Relaxed structures: ZnAl3

The outermost plane of Al on both faces of a (110) film of ZnAl3 was replaced by Ga, Cd or In. The film has 16 atoms in its cell. They relaxed, at the in-plane lattice that an earlier step gave it.

A (110) film of ZnAl3, about 8 Å thick ({100} on the underlying cubic axes), relaxed in PBEsol:
16
Lattice="7.8508 0 0 0 3.9996 0 0 0 18.9804" pbc="T T F"
Al 3.925 2 6.431
Al 1.875 0 6.463
Al 5.976 0 6.463
Zn 0 2 6.535
Zn 0 0 8.539
Al 3.925 0 8.463
Al 1.944 2 8.478
Al 5.907 2 8.478
Zn 0 2 10.442
Al 1.944 0 10.503
Al 5.907 0 10.503
Al 3.925 2 10.518
Zn 0 0 12.446
Al 3.925 0 12.55
Al 1.875 2 12.518
Al 5.976 2 12.518

A (110) film of ZnAl3, about 8 Å thick ({100} on the underlying cubic axes), relaxed in r2SCAN:
16
Lattice="7.8508 0 0 0 3.9996 0 0 0 18.9804" pbc="T T F"
Al 1.888 0 6.491
Al 5.963 0 6.491
Al 3.925 2 6.456
Zn 0 2 6.562
Zn 0 0 8.545
Al 3.925 0 8.47
Al 1.956 2 8.486
Al 5.894 2 8.486
Zn 0 2 10.436
Al 1.956 0 10.494
Al 5.894 0 10.494
Al 3.925 2 10.51
Zn 0 0 12.418
Al 3.925 0 12.524
Al 1.888 2 12.489
Al 5.963 2 12.489

A (110) film of ZnAl3, about 8 Å thick ({100} on the underlying cubic axes), with Ga for the outermost Al, relaxed in PBEsol:
16
Lattice="7.8508 0 0 0 3.9996 0 0 0 19.1189" pbc="T T F"
Ga 3.925 2 6.443
Ga 1.864 0 6.483
Ga 5.987 0 6.483
Zn 0 2 6.611
Al 3.925 0 8.515
Al 1.948 2 8.533
Al 5.903 2 8.533
Zn 0 0 8.635
Zn 0 2 10.484
Al 1.948 0 10.585
Al 5.903 0 10.585
Al 3.925 2 10.604
Zn 0 0 12.508
Ga 1.864 2 12.636
Ga 5.987 2 12.636
Ga 3.925 0 12.675

A (110) film of ZnAl3, about 8 Å thick ({100} on the underlying cubic axes), with Ga for the outermost Al, relaxed in r2SCAN:
16
Lattice="7.8508 0 0 0 3.9996 0 0 0 19.1189" pbc="T T F"
Ga 1.874 0 6.518
Ga 5.977 0 6.518
Ga 3.925 2 6.485
Zn 0 2 6.646
Al 3.925 0 8.533
Al 1.955 2 8.547
Al 5.896 2 8.547
Zn 0 0 8.646
Zn 0 2 10.473
Al 1.955 0 10.571
Al 5.896 0 10.571
Al 3.925 2 10.586
Zn 0 0 12.473
Ga 3.925 0 12.634
Ga 1.874 2 12.601
Ga 5.977 2 12.601

A (110) film of ZnAl3, about 8 Å thick ({100} on the underlying cubic axes), with Cd for the outermost Al, relaxed in PBEsol:
16
Lattice="7.8508 0 0 0 3.9996 0 0 0 19.1189" pbc="T T F"
Cd 3.925 2 6.131
Cd 1.814 0 6.15
Cd 6.037 0 6.15
Zn 0 2 6.659
Al 3.925 0 8.474
Al 1.949 2 8.536
Al 5.901 2 8.536
Zn 0 0 8.56
Al 1.949 0 10.582
Al 5.901 0 10.582
Zn 0 2 10.559
Al 3.925 2 10.645
Zn 0 0 12.46
Cd 3.925 0 12.988
Cd 1.814 2 12.969
Cd 6.037 2 12.969

A (110) film of ZnAl3, about 8 Å thick ({100} on the underlying cubic axes), with Cd for the outermost Al, relaxed in r2SCAN:
16
Lattice="7.8508 0 0 0 3.9996 0 0 0 19.1189" pbc="T T F"
Cd 1.801 0 6.109
Cd 6.05 0 6.109
Cd 3.925 2 6.107
Zn 0 2 6.693
Al 3.925 0 8.483
Al 1.96 2 8.545
Al 5.891 2 8.545
Zn 0 0 8.562
Al 1.96 0 10.574
Al 5.891 0 10.574
Zn 0 2 10.557
Al 3.925 2 10.636
Zn 0 0 12.426
Cd 3.925 0 13.012
Cd 1.801 2 13.01
Cd 6.05 2 13.01

A (110) film of ZnAl3, about 8 Å thick ({100} on the underlying cubic axes), with In for the outermost Al, relaxed in PBEsol:
16
Lattice="7.8508 0 0 0 3.9996 0 0 0 19.1189" pbc="T T F"
In 1.662 0 5.889
In 6.189 0 5.889
In 3.925 2 6.108
Zn 0 2 6.819
Al 3.925 0 8.48
Al 1.984 2 8.546
Al 5.867 2 8.546
Zn 0 0 8.623
Zn 0 2 10.496
Al 1.984 0 10.573
Al 5.867 0 10.573
Al 3.925 2 10.639
Zn 0 0 12.3
In 3.925 0 13.011
In 1.662 2 13.23
In 6.189 2 13.23

A (110) film of ZnAl3, about 8 Å thick ({100} on the underlying cubic axes), with In for the outermost Al, relaxed in r2SCAN:
16
Lattice="7.8508 0 0 0 3.9996 0 0 0 19.1189" pbc="T T F"
In 1.652 0 5.842
In 6.199 0 5.842
In 3.925 2 6.121
Zn 0 2 6.826
Al 3.925 0 8.495
Zn 0 0 8.616
Al 1.984 2 8.551
Al 5.867 2 8.551
Zn 0 2 10.503
Al 1.984 0 10.568
Al 5.867 0 10.568
Al 3.925 2 10.624
Zn 0 0 12.293
In 3.925 0 12.998
In 1.652 2 13.277
In 6.199 2 13.277
